Relaxed structures: HfPd

In HfPd, every Pd atom was replaced by Al, Ni or Rh. Each began in the structure of HfPd, and the atoms and the lattice relaxed within its symmetry.

HfPd (Cmcm), relaxed in r2SCAN+rVV10:
{"group": "Cmcm", "cell": {"a": 3.274, "b": 10.268, "c": 4.347}, "sites": [["Hf", "4c", 0, 0.1424, 0.75], ["Pd", "4c", 0, 0.4111, 0.75]]}

HfAl (Cmcm), relaxed in r2SCAN+rVV10:
{"group": "Cmcm", "cell": {"a": 3.228, "b": 10.805, "c": 4.275}, "sites": [["Al", "4c", 0, 0.43, 0.75], ["Hf", "4c", 0, 0.1629, 0.75]]}

HfNi (Cmcm), relaxed in r2SCAN:
{"group": "Cmcm", "cell": {"a": 3.22, "b": 9.829, "c": 4.04}, "sites": [["Hf", "4c", 0, 0.1395, 0.75], ["Ni", "4c", 0, 0.4163, 0.75]]}

HfNi (Cmcm), relaxed in r2SCAN+rVV10:
{"group": "Cmcm", "cell": {"a": 3.206, "b": 9.794, "c": 4.03}, "sites": [["Hf", "4c", 0, 0.1397, 0.75], ["Ni", "4c", 0, 0.4162, 0.75]]}

HfRh (Cmcm), relaxed in PBEsol:
{"group": "Cmcm", "cell": {"a": 3.12, "b": 9.968, "c": 4.43}, "sites": [["Hf", "4c", 0, 0.1419, 0.75], ["Rh", "4c", 0, 0.4077, 0.75]]}

HfRh (Cmcm), relaxed in r2SCAN+rVV10:
{"group": "Cmcm", "cell": {"a": 3.128, "b": 9.976, "c": 4.447}, "sites": [["Hf", "4c", 0, 0.1414, 0.75], ["Rh", "4c", 0, 0.4072, 0.75]]}

HfNi (Cmcm), held on the lattice of HfPd, relaxed in r2SCAN:
{"group": "Cmcm", "cell": {"a": 3.296, "b": 10.306, "c": 4.351}, "sites": [["Hf", "4c", 0, 0.1338, 0.75], ["Ni", "4c", 0, 0.4205, 0.75]]}

HfNi (Cmcm), held on the lattice of HfPd, relaxed in PBEsol:
{"group": "Cmcm", "cell": {"a": 3.25, "b": 10.216, "c": 4.357}, "sites": [["Hf", "4c", 0, 0.1344, 0.75], ["Ni", "4c", 0, 0.4204, 0.75]]}

HfNi (Cmcm), held on the lattice of HfPd, relaxed in r2SCAN+rVV10:
{"group": "Cmcm", "cell": {"a": 3.274, "b": 10.27, "c": 4.346}, "sites": [["Hf", "4c", 0, 0.1345, 0.75], ["Ni", "4c", 0, 0.4201, 0.75]]}
